Trigonal Ga2Al3P2Sb3 from first principles

The starting structure is that of AlSb (F-43m), with 2/5 of the Sb replaced by P and 2/5 of the Al replaced by Ga in one ordered arrangement.

We optimised the atoms and lattice with plane-wave r2SCAN in our DFT code, keeping the symmetry. For comparison we relaxed it with the hybrid HSE06 (our DFT code).

Computing times, on virtual CPUs of a shared AMD EPYC server
Method | k-points | One run
r2SCAN (our DFT code) | 7×7×7 | 2.1 min on 1 CPU
r2SCAN+SOC (our DFT code) | 7×7×7 | 3.2 min on 2 CPUs
mTASK (VASP) | 7×7×7 | not given
PBEsol0 (VASP) | 4×4×4 | not given
HSE06 (our DFT code) | 7×7×7 | 65 s on 12 CPUs
One run is the wall time to compute the 10-atom cell from scratch, at fixed geometry with those k-points, plus any analysis of its bands, orbitals and charges, which differs between methods.

Spin-orbit coupling is left out of the properties listed below, though the crystal holds Sb. The formation energy's elemental references include orthorhombic P. For the thermal conductivity, force constants were fitted to randomly displaced supercells, with k-meshes of their own, for the phonons' Boltzmann equation with three-phonon, four-phonon and isotope scattering. The crystal is perfect, ordered and at its 0 K volume, and conduction and scattering by electrons are left out. With r2SCAN or PBEsol, half of about 90 measured crystals came within a fifth and nine in ten within a factor of 2, not counting the softest and most anharmonic, for which no value is given. A random alloy can conduct several times less than an ordered one, and tens of times less if its masses differ widely. A learned potential lacks long-range dipole forces, and is typically 10 to 25% from DFT.

Method | Band gap (eV) | Formation energy (eV/atom) | Volume per atom (Å³) | Mean lattice thermal conductivity at 300 K (W/(m K))
r2SCAN | 0.76 | −0.344 | 25.45 | 24.3
HSE06 | 0.99 | −0.349 | 25.44 | n/a

In r2SCAN the gap is direct; the valence edge is mainly Sb p; the conduction edge is mainly Al s and P s. The hybrid PBEsol0 in the program VASP disagrees on the band gap, giving 1.65 eV. mTASK in the program VASP disagrees on the band gap, giving 1.60 eV.

At 0 K, r2SCAN finds no imaginary vibration at the zone centre.

The crystal is trigonal (R3m). Its primitive cell in extended XYZ format, in Å:
10
Lattice="4.1519 0 0 -2.076 -3.5957 0 0 2.3971 -17.0497" pbc="T T T"
Al 2.076 -1.199 -17.034
Al 0 -2.397 -3.657
Al 0 0 -10.349
P 2.076 -1.199 -4.325
P 2.076 1.199 -11.017
Ga 2.076 -1.199 -6.697
Ga 2.076 1.199 -13.39
Sb 0 -2.397 -0.989
Sb 0 0 -7.68
Sb 2.076 -1.199 -14.374